Relaxed structures: Mg2Zn2S3Se

The amount of Sb in strained Mg2Zn2S3Se was varied, by putting it in place of one S atom (next to 1 Mg and 3 Zn) in cells of 32 and 16 atoms. In each cell the atoms and the lattice normal to the strained plane relaxed.

Mg2Zn2S3Se (P3m1), under +1.6% of biaxial strain in the (0001) plane (on the ordered crystal's own axes), relaxed in LDA (CP2K):
{"group": "P3m1", "cell": {"a": 4.007, "c": 12.611}, "sites": [["Mg", "1b", "1/3", "2/3", 0.9947], ["Mg", "1c", "2/3", "1/3", 0.2506], ["S", "1b", "1/3", "2/3", 0.1886], ["S", "1c", "2/3", "1/3", 0.4461], ["S", "1c", "2/3", "1/3", 0.9342], ["Se", "1b", "1/3", "2/3", 0.6891], ["Zn", "1b", "1/3", "2/3", 0.4958], ["Zn", "1c", "2/3", "1/3", 0.7509]]}

Sb substituting for S (next to 1 Mg and 3 Zn) in Mg2Zn2S3Se (P3m1), under +1.6% of biaxial strain in the (0001) plane (on the ordered crystal's own axes), 8.33% Sb, spin-polarized, relaxed in PBEsol (VASP):
{"group": "P3m1", "cell": {"a": 8.014, "c": 12.941}, "sites": [["Mg", "1a", 0, 0, 0.2209], ["Mg", "1b", "1/3", "2/3", 0.0029], ["Mg", "3d", 0.3374, 0.1687, 0.9917], ["Mg", "3d", 0.5013, 0.0026, 0.2514], ["S", "1a", 0, 0, 0.9354], ["S", "1b", "1/3", "2/3", 0.1929], ["S", "3d", 0.0056, 0.5028, 0.9354], ["S", "3d", 0.3432, 0.1716, 0.1801], ["S", "3d", 0.5005, 0.001, 0.4446], ["Sb", "1a", 0, 0, 0.4324], ["Se", "1b", "1/3", "2/3", 0.6879], ["Se", "3d", 0.3373, 0.1687, 0.6942], ["Zn", "1a", 0, 0, 0.7538], ["Zn", "1b", "1/3", "2/3", 0.4976], ["Zn", "3d", 0.0041, 0.502, 0.7566], ["Zn", "3d", 0.3503, 0.1751, 0.5048]]}

Sb substituting for S (next to 1 Mg and 3 Zn) in Mg2Zn2S3Se (P3m1), under +1.6% of biaxial strain in the (0001) plane (on the ordered crystal's own axes), 16.7% Sb, spin-polarized, relaxed in PBEsol (VASP):
16
Lattice="4.007 0 0 -2.0035 -3.4702 0 0 0 -26.4299" pbc="T T T"
Mg 0 -2.313 -26.084
S 2.004 -1.157 -25.315
Zn 2.004 -1.157 -22.992
Se 0 -2.313 -22.177
Zn 0 -2.313 -19.723
S 2.004 -1.157 -19.06
Mg 2.004 -1.157 -16.605
S 0 -2.313 -15.815
Mg 0 -2.313 -13.371
S 2.004 -1.157 -12.601
Zn 2.004 -1.157 -10.278
Se 0 -2.313 -9.459
Zn 0 -2.313 -7.034
Sb 2.004 -1.157 -5.752
Mg 2.004 -1.157 -2.894
S 0 -2.313 -2.1

Sb substituting for S (next to 1 Mg and 3 Zn) in Mg2Zn2S3Se (P3m1), under +1.6% of biaxial strain in the (0001) plane (on the ordered crystal's own axes), 16.7% Sb, spin-polarized, relaxed in LDA (CP2K):
16
Lattice="4.007 0 0 -2.0035 -3.4702 0 0 0 -26.2293" pbc="T T T"
Mg 0 -2.313 -25.889
S 2.004 -1.157 -25.109
Zn 2.004 -1.157 -22.804
Se 0 -2.313 -22.016
Zn 0 -2.313 -19.586
S 2.004 -1.157 -18.95
Mg 2.004 -1.157 -16.496
S 0 -2.313 -15.688
Mg 0 -2.313 -13.244
S 2.004 -1.157 -12.468
Zn 2.004 -1.157 -10.165
Se 0 -2.313 -9.373
Zn 0 -2.313 -6.972
Sb 2.004 -1.157 -5.736
Mg 2.004 -1.157 -2.908
S 0 -2.313 -2.102
